Relaxed structures: HfPdSi

Films of HfPdSi with (001) faces were cut to different thicknesses. Each has the bulk's composition, and bare surfaces. The in-plane lattice was held at the bulk's, and all atoms relaxed.

HfPdSi (Pnma), relaxed in PBE (Quantum ESPRESSO):
{"group": "Pnma", "cell": {"a": 6.615, "b": 3.903, "c": 7.618}, "sites": [["Hf", "4c", 0.0274, 0.25, 0.8206], ["Pd", "4c", 0.1432, 0.25, 0.4379], ["Si", "4c", 0.2415, 0.75, 0.6239]]}

The (001) surface of HfPdSi (Pnma), 3.8 Å film, relaxed in PBE (Quantum ESPRESSO):
6
Lattice="6.6154 0 0 0 3.9029 0 0 0 15.7263" pbc="T T F"
Hf 0.18 0.976 6.769
Si 4.767 2.927 6.833
Pd 2.345 2.927 7.614
Pd 4.271 0.976 8.112
Si 1.848 0.976 8.893
Hf 6.436 2.927 8.958

The (001) surface of HfPdSi (Pnma), 7.6 Å film, relaxed in PBE (Quantum ESPRESSO):
12
Lattice="6.6154 0 0 0 3.9029 0 0 0 19.5278" pbc="T T F"
Hf 0.128 0.976 6.684
Si 4.851 2.927 6.855
Pd 2.318 2.927 7.392
Pd 4.287 0.976 8.325
Si 1.792 0.976 8.834
Hf 6.47 2.927 9.209
Hf 3.163 2.927 10.319
Si 5.1 0.976 10.694
Pd 0.98 0.976 11.203
Pd 5.625 2.927 12.136
Si 1.544 2.927 12.673
Hf 3.435 0.976 12.844

The (001) surface of HfPdSi (Pnma), 11.4 Å film, relaxed in PBE (Quantum ESPRESSO):
18
Lattice="6.6154 0 0 0 3.9029 0 0 0 23.3292" pbc="T T F"
Hf 0.129 0.976 6.661
Si 4.87 2.927 6.829
Pd 2.324 2.927 7.401
Pd 4.275 0.976 8.315
Si 1.774 0.976 8.812
Hf 6.424 2.927 9.226
Hf 3.146 2.927 10.314
Si 5.019 0.976 10.714
Pd 0.944 0.976 11.18
Pd 5.671 2.927 12.149
Si 1.597 2.927 12.615
Hf 3.469 0.976 13.015
Hf 0.191 0.976 14.103
Si 4.841 2.927 14.518
Pd 2.341 2.927 15.015
Pd 4.291 0.976 15.928
Si 1.745 0.976 16.501
Hf 6.487 2.927 16.669

The (001) surface of HfPdSi (Pnma), 15.2 Å film, relaxed in PBE (Quantum ESPRESSO):
24
Lattice="6.6154 0 0 0 3.9029 0 0 0 27.1307" pbc="T T F"
Hf 0.128 0.976 6.655
Si 4.881 2.927 6.831
Pd 2.325 2.927 7.394
Pd 4.278 0.976 8.315
Si 1.772 0.976 8.805
Hf 6.43 2.927 9.225
Hf 3.146 2.927 10.301
Si 5.015 0.976 10.705
Pd 0.952 0.976 11.174
Pd 5.677 2.927 12.135
Si 1.597 2.927 12.601
Hf 3.492 0.976 13.02
Hf 0.184 0.976 14.111
Si 4.905 2.927 14.53
Pd 2.369 2.927 14.996
Pd 4.26 0.976 15.957
Si 1.708 0.976 16.426
Hf 6.453 2.927 16.83
Hf 3.122 2.927 17.905
Si 5.08 0.976 18.325
Pd 0.97 0.976 18.816
Pd 5.633 2.927 19.737
Si 1.573 2.927 20.3
Hf 3.436 0.976 20.476
